Relaxed structures: RbK2BiI6

In RbK2BiI6, one K atom in 8 (site 1 of 2) was replaced by Sr, Cs or Ba. All runs used one cell of 40 atoms, in which the atoms and the lattice relaxed.

RbK2BiI6 (R3), relaxed in r2SCAN:
{"group": "R3", "cell": {"a": 8.759, "c": 22.667}, "sites": [["Bi", "3a", 0, 0, 0.4871], ["I", "9b", 0.0043, 0.7234, 0.4033], ["I", "9b", 0.0204, 0.3871, 0.2296], ["K", "3a", 0, 0, 0.2855], ["K", "3a", 0, 0, 0.8018], ["Rb", "3a", 0, 0, 0.0001]]}

RbK2BiI6 (R3), relaxed in PBEsol:
{"group": "R3", "cell": {"a": 8.686, "c": 22.187}, "sites": [["Bi", "3a", 0, 0, 0.5122], ["I", "9b", 0.0557, 0.3517, 0.1026], ["I", "9b", 0.0594, 0.6728, 0.2644], ["K", "3a", 0, 0, 0.1991], ["K", "3a", 0, 0, 0.7164], ["Rb", "3a", 0, 0, 0.9978]]}

Sr substituting for K (site 1 of 2) in RbK2BiI6 (R3), 1 in 8, spin-polarized, relaxed in r2SCAN:
{"group": "R3", "cell": {"a": 17.343, "c": 23.119}, "sites": [["Bi", "3a", 0, 0, 0.5154], ["Bi", "9b", 0.1666, 0.832, 0.8463], ["I", "9b", 0.0095, 0.318, 0.7728], ["I", "9b", 0.0121, 0.8165, 0.7722], ["I", "9b", 0.0172, 0.8605, 0.4398], ["I", "9b", 0.0226, 0.2058, 0.9374], ["I", "9b", 0.0268, 0.6933, 0.9298], ["I", "9b", 0.1409, 0.0004, 0.5974], ["I", "9b", 0.1601, 0.1442, 0.1004], ["I", "9b", 0.1753, 0.0256, 0.2596], ["K", "3a", 0, 0, 0.7122], ["K", "9b", 0.0004, 0.5006, 0.1987], ["K", "9b", 0.1681, 0.8312, 0.0464], ["Rb", "3a", 0, 0, 0.9862], ["Rb", "9b", 0.0047, 0.4997, 0.0017], ["Sr", "3a", 0, 0, 0.1848]]}

Sr substituting for K (site 1 of 2) in RbK2BiI6 (R3), 1 in 8, spin-polarized, relaxed in PBEsol:
{"group": "R3", "cell": {"a": 17.174, "c": 22.627}, "sites": [["Bi", "3a", 0, 0, 0.5149], ["Bi", "9b", 0.1663, 0.8317, 0.8462], ["I", "9b", 0.0024, 0.1412, 0.5988], ["I", "9b", 0.0027, 0.6408, 0.5984], ["I", "9b", 0.009, 0.3165, 0.7717], ["I", "9b", 0.0114, 0.8129, 0.7695], ["I", "9b", 0.0198, 0.862, 0.4382], ["I", "9b", 0.0236, 0.2088, 0.9391], ["I", "9b", 0.1608, 0.1387, 0.0989], ["I", "9b", 0.1754, 0.0291, 0.2613], ["K", "3a", 0, 0, 0.7144], ["K", "9b", 0.1654, 0.8304, 0.0505], ["K", "9b", 0.1667, 0.833, 0.5319], ["Rb", "3a", 0, 0, 0.9825], ["Rb", "9b", 0.0053, 0.4989, 0.9985], ["Sr", "3a", 0, 0, 0.1853]]}

Cs substituting for K (site 1 of 2) in RbK2BiI6 (R3), 1 in 8, relaxed in r2SCAN:
{"group": "R3", "cell": {"a": 17.734, "c": 22.201}, "sites": [["Bi", "3a", 0, 0, 0.5031], ["Bi", "9b", 0.0137, 0.5043, 0.5137], ["Cs", "3a", 0, 0, 0.2434], ["I", "9b", 0.0017, 0.1385, 0.5884], ["I", "9b", 0.0081, 0.818, 0.7667], ["I", "9b", 0.0098, 0.3055, 0.7634], ["I", "9b", 0.0125, 0.8589, 0.4256], ["I", "9b", 0.0169, 0.641, 0.6026], ["I", "9b", 0.017, 0.174, 0.9256], ["I", "9b", 0.1376, 0.4448, 0.9329], ["I", "9b", 0.1794, 0.1519, 0.1179], ["K", "3a", 0, 0, 0.7108], ["K", "9b", 0.0001, 0.5006, 0.1947], ["K", "9b", 0.0134, 0.4995, 0.7189], ["Rb", "3a", 0, 0, 0.0188], ["Rb", "9b", 0.1606, 0.8195, 0.3261]]}

Cs substituting for K (site 1 of 2) in RbK2BiI6 (R3), 1 in 8, relaxed in PBEsol:
{"group": "R3", "cell": {"a": 17.542, "c": 21.976}, "sites": [["Bi", "3a", 0, 0, 0.5077], ["Bi", "9b", 0.0092, 0.5013, 0.5118], ["Cs", "3a", 0, 0, 0.2183], ["I", "9b", 0.0015, 0.1382, 0.5938], ["I", "9b", 0.0057, 0.3071, 0.7662], ["I", "9b", 0.007, 0.6366, 0.5994], ["I", "9b", 0.0072, 0.818, 0.7697], ["I", "9b", 0.0149, 0.8588, 0.432], ["I", "9b", 0.0208, 0.1841, 0.9289], ["I", "9b", 0.1469, 0.454, 0.932], ["I", "9b", 0.1833, 0.1495, 0.1052], ["K", "3a", 0, 0, 0.7138], ["K", "9b", 0.0011, 0.5022, 0.1995], ["K", "9b", 0.0075, 0.4994, 0.718], ["Rb", "3a", 0, 0, 0.0075], ["Rb", "9b", 0.1625, 0.8239, 0.3299]]}

Ba substituting for K (site 1 of 2) in RbK2BiI6 (R3), 1 in 8, spin-polarized, relaxed in r2SCAN:
{"group": "R3", "cell": {"a": 17.454, "c": 23.059}, "sites": [["Ba", "3a", 0, 0, 0.1926], ["Bi", "3a", 0, 0, 0.5126], ["Bi", "9b", 0.0057, 0.5004, 0.5132], ["I", "9b", 0.0035, 0.6375, 0.5974], ["I", "9b", 0.0063, 0.3121, 0.7712], ["I", "9b", 0.0115, 0.8185, 0.7718], ["I", "9b", 0.0147, 0.859, 0.4375], ["I", "9b", 0.0173, 0.1993, 0.9367], ["I", "9b", 0.1406, 0.0013, 0.5948], ["I", "9b", 0.1666, 0.1461, 0.1017], ["I", "9b", 0.1697, 0.479, 0.9286], ["K", "3a", 0, 0, 0.7102], ["K", "9b", 0.0008, 0.4973, 0.7141], ["K", "9b", 0.0023, 0.5038, 0.1981], ["Rb", "3a", 0, 0, 0.9912], ["Rb", "9b", 0.0005, 0.503, 0.0013]]}

Ba substituting for K (site 1 of 2) in RbK2BiI6 (R3), 1 in 8, spin-polarized, relaxed in PBEsol:
{"group": "R3", "cell": {"a": 17.281, "c": 22.536}, "sites": [["Ba", "3a", 0, 0, 0.1938], ["Bi", "3a", 0, 0, 0.512], ["Bi", "9b", 0.0054, 0.5, 0.5133], ["I", "9b", 0.0013, 0.1401, 0.5962], ["I", "9b", 0.0055, 0.3118, 0.7706], ["I", "9b", 0.0059, 0.6384, 0.599], ["I", "9b", 0.0107, 0.814, 0.7681], ["I", "9b", 0.0173, 0.8605, 0.4355], ["I", "9b", 0.0189, 0.2036, 0.938], ["I", "9b", 0.1683, 0.1396, 0.1008], ["I", "9b", 0.1746, 0.4803, 0.9318], ["K", "3a", 0, 0, 0.7124], ["K", "9b", 0.0022, 0.5008, 0.7182], ["K", "9b", 0.0022, 0.5041, 0.1974], ["Rb", "3a", 0, 0, 0.9868], ["Rb", "9b", 0.001, 0.5021, 0.998]]}
